Relaxed structures: ZnS

In ZnS, one Zn atom in 27 was replaced by B or Ag. All runs used one cell of 54 atoms, in which the atoms and the lattice relaxed.

ZnS (F-43m), relaxed in r2SCAN+D3(BJ)-ATM:
{"group": "F-43m", "cell": {"a": 5.37}, "sites": [["S", "4d", 0.25, 0.25, 0.75], ["Zn", "4a", 0, 0, 0]]}

B substituting for Zn in ZnS (F-43m), 1 in 27, spin-polarized, relaxed in r2SCAN:
{"group": "F-43m", "cell": {"a": 16.107}, "sites": [["B", "4a", 0, 0, 0], ["S", "4d", 0.25, 0.25, 0.75], ["S", "16e", 0.072, 0.072, 0.072], ["S", "16e", 0.0834, 0.0834, 0.4166], ["S", "24g", 0.0827, 0.25, 0.25], ["S", "48h", 0.0831, 0.0831, 0.7501], ["Zn", "16e", 0.1667, 0.1667, 0.6667], ["Zn", "16e", 0.1669, 0.1669, 0.3331], ["Zn", "24f", 0, 0, 0.3337], ["Zn", "48h", 0.0001, 0.1646, 0.1646]]}

B substituting for Zn in ZnS (F-43m), 1 in 27, spin-polarized, relaxed in PBEsol:
{"group": "F-43m", "cell": {"a": 16.009}, "sites": [["B", "4a", 0, 0, 0], ["S", "4d", 0.25, 0.25, 0.75], ["S", "16e", 0.0718, 0.0718, 0.0718], ["S", "16e", 0.0835, 0.0835, 0.4165], ["S", "24g", 0.0826, 0.25, 0.25], ["S", "48h", 0.0831, 0.0831, 0.75], ["Zn", "16e", 0.1667, 0.1667, 0.6667], ["Zn", "16e", 0.167, 0.167, 0.333], ["Zn", "24f", 0, 0, 0.3338], ["Zn", "48h", 0.0001, 0.1645, 0.1645]]}

B substituting for Zn in ZnS (F-43m), 1 in 27, spin-polarized, relaxed in r2SCAN+D3(BJ)-ATM:
{"group": "F-43m", "cell": {"a": 16.046}, "sites": [["B", "4a", 0, 0, 0], ["S", "4d", 0.25, 0.25, 0.75], ["S", "16e", 0.0721, 0.0721, 0.0721], ["S", "16e", 0.0834, 0.0834, 0.4166], ["S", "24g", 0.0826, 0.25, 0.25], ["S", "48h", 0.0831, 0.0831, 0.7501], ["Zn", "16e", 0.1667, 0.1667, 0.6667], ["Zn", "16e", 0.1669, 0.1669, 0.3331], ["Zn", "24f", 0, 0, 0.3337], ["Zn", "48h", 0.0003, 0.1646, 0.1646]]}

Ag substituting for Zn in ZnS (F-43m), 1 in 27, spin-polarized, relaxed in r2SCAN:
{"group": "F-43m", "cell": {"a": 16.2}, "sites": [["Ag", "4a", 0, 0, 0], ["S", "4d", 0.25, 0.25, 0.75], ["S", "16e", 0.0833, 0.0833, 0.4167], ["S", "16e", 0.088, 0.088, 0.088], ["S", "24g", 0.0835, 0.25, 0.25], ["S", "48h", 0.0834, 0.0834, 0.7501], ["Zn", "16e", 0.1666, 0.1666, 0.6666], ["Zn", "16e", 0.1667, 0.1667, 0.3333], ["Zn", "24f", 0, 0, 0.3331], ["Zn", "48h", 0.0002, 0.1671, 0.1671]]}

Ag substituting for Zn in ZnS (F-43m), 1 in 27, spin-polarized, relaxed in PBEsol:
{"group": "F-43m", "cell": {"a": 16.098}, "sites": [["Ag", "4a", 0, 0, 0], ["S", "4d", 0.25, 0.25, 0.75], ["S", "16e", 0.0833, 0.0833, 0.4167], ["S", "16e", 0.0874, 0.0874, 0.0874], ["S", "24g", 0.0835, 0.25, 0.25], ["S", "48h", 0.0834, 0.0834, 0.7501], ["Zn", "16e", 0.1666, 0.1666, 0.6666], ["Zn", "16e", 0.1667, 0.1667, 0.3333], ["Zn", "24f", 0, 0, 0.3331], ["Zn", "48h", 0.0002, 0.167, 0.167]]}

Ag substituting for Zn in ZnS (F-43m), 1 in 27, spin-polarized, relaxed in r2SCAN+D3(BJ)-ATM:
{"group": "F-43m", "cell": {"a": 16.14}, "sites": [["Ag", "4a", 0, 0, 0], ["S", "4d", 0.25, 0.25, 0.75], ["S", "16e", 0.0833, 0.0833, 0.4167], ["S", "16e", 0.088, 0.088, 0.088], ["S", "24g", 0.0835, 0.25, 0.25], ["S", "48h", 0.0834, 0.0834, 0.7501], ["Zn", "16e", 0.1666, 0.1666, 0.6666], ["Zn", "16e", 0.1667, 0.1667, 0.3333], ["Zn", "24f", 0, 0, 0.3332], ["Zn", "48h", 0.0001, 0.1671, 0.1671]]}
